Relaxed structures: Cu3AsS4

Biaxial strain was applied to Cu3AsS4 in the (001) plane. Positive strain is tensile. The atoms and the rest of the lattice relaxed, so that the only stress is the imposed one.

Cu3AsS4 (Pmn21), -1.5% biaxial strain in the (001) plane, relaxed in PBEsol (VASP):
{"group": "Pmn2_1", "cell": {"a": 7.223, "b": 6.267, "c": 6.145}, "sites": [["As", "2a", 0, 0.8308, 0.9983], ["Cu", "2a", 0, 0.1594, 0.4944], ["Cu", "4b", 0.2496, 0.3275, 0.9885], ["S", "2a", 0, 0.1634, 0.1291], ["S", "2a", 0, 0.8272, 0.6312], ["S", "4b", 0.2475, 0.3396, 0.6251]]}

Cu3AsS4 (Pmn21), -0.75% biaxial strain in the (001) plane, relaxed in PBEsol (VASP):
{"group": "Pmn2_1", "cell": {"a": 7.278, "b": 6.315, "c": 6.115}, "sites": [["As", "2a", 0, 0.8306, 0.9985], ["Cu", "2a", 0, 0.1598, 0.496], ["Cu", "4b", 0.2494, 0.3276, 0.9903], ["S", "2a", 0, 0.1627, 0.1278], ["S", "2a", 0, 0.8273, 0.6292], ["S", "4b", 0.2478, 0.3394, 0.624]]}

Cu3AsS4 (Pmn21), +0.75% biaxial strain in the (001) plane, relaxed in PBEsol (VASP):
{"group": "Pmn2_1", "cell": {"a": 7.388, "b": 6.41, "c": 6.061}, "sites": [["As", "2a", 0, 0.8302, 0.9991], ["Cu", "2a", 0, 0.1602, 0.4987], ["Cu", "4b", 0.2492, 0.3281, 0.9937], ["S", "2a", 0, 0.1617, 0.1252], ["S", "2a", 0, 0.8274, 0.6258], ["S", "4b", 0.2483, 0.3391, 0.622]]}

Cu3AsS4 (Pmn21), +1.5% biaxial strain in the (001) plane, relaxed in PBEsol (VASP):
{"group": "Pmn2_1", "cell": {"a": 7.443, "b": 6.458, "c": 6.035}, "sites": [["As", "2a", 0, 0.8302, 0.9995], ["Cu", "2a", 0, 0.1602, 0.4998], ["Cu", "4b", 0.2491, 0.3284, 0.9953], ["S", "2a", 0, 0.1614, 0.1239], ["S", "2a", 0, 0.8273, 0.6243], ["S", "4b", 0.2485, 0.3389, 0.621]]}

Cu3AsS4 (Pmn21), +1.5% biaxial strain in the (001) plane, other dimensions held, relaxed in PBEsol (VASP):
{"group": "Pmn2_1", "cell": {"a": 7.443, "b": 6.458, "c": 6.088}, "sites": [["As", "2a", 0, 0.8304, 0.999], ["Cu", "2a", 0, 0.1605, 0.4987], ["Cu", "4b", 0.2494, 0.3285, 0.9945], ["S", "2a", 0, 0.1615, 0.1245], ["S", "2a", 0, 0.8276, 0.6254], ["S", "4b", 0.2486, 0.3387, 0.6218]]}
